CrGa2O4 (Fd-3m)

CrGa2O4 was modelled from MnGa2O4 (Fd-3m; itself made from MnAl2O4 by substitution) by replacing Mn by Cr.

Method
Quantum ESPRESSO relaxed the cell in PBE, with GBRV 1.5 ultrasoft PBE pseudopotentials, cutoffs of 50 Ry for the orbitals and 400 Ry for the density, and Gaussian smearing of 0.1 eV. A copy was also relaxed with the machine-learned potential PET-OMat-S.

Computing times, on virtual CPUs of a shared server
Method | k-points | One run
PBE (Quantum ESPRESSO) | 6×6×6 | 2.7 min on 8 CPUs
r2SCAN (VASP) | 6×6×6 | not given
PET-OMat-S | n/a | under 1 s on 1 CPU
One run is the wall time to compute the 14-atom cell from scratch, at fixed geometry with those k-points, plus any analysis of its bands, orbitals and charges, which differs between methods.

A machine-learned potential finds that this structure, once disturbed, distorts and gains at least 28 meV per atom. The density of states is a broadened average over interpolated bands, and can be 20% or more from the value at the Fermi level itself. The orbitals' densities at the program's own Fermi level add up to more than the PBE density of states. Two such values in three are over 10% too low, and some by half. PBE often misses the gap of magnetic compounds like this one. Bulk CrGa2O4 was computed with one antiparallel order, which can lower its symmetry. At its relaxed geometry under PBE, the parallel order ends about 185 meV per magnetic atom lower, so the moment, gap and stability given are not the ground state's.

Structure
{"space_group": "Fd-3m (No. 227, origin choice 1)", "abc_angstrom": [8.54, 8.54, 8.54], "angles": [90, 90, 90], "sites": [["O", "32e", 0.1375, 0.1375, 0.3625], ["Cr", "8b", 0, 0, 0.5], ["Ga", "16c", 0.125, 0.125, 0.125]]}

Properties
Property | PBE | PET-OMat-S
Formation energy (eV/atom) | −1.574 | n/a
Volume per atom (Å³) | 11.12 | 11.35
Density of states within 0.4 eV of E_F (states/eV per atom) | 0.49 | n/a

It has no band gap in PBE, and the states at the Fermi level are mainly Cr d.

Stability
At 0 K, PET-OMat-S finds it unstable against strain.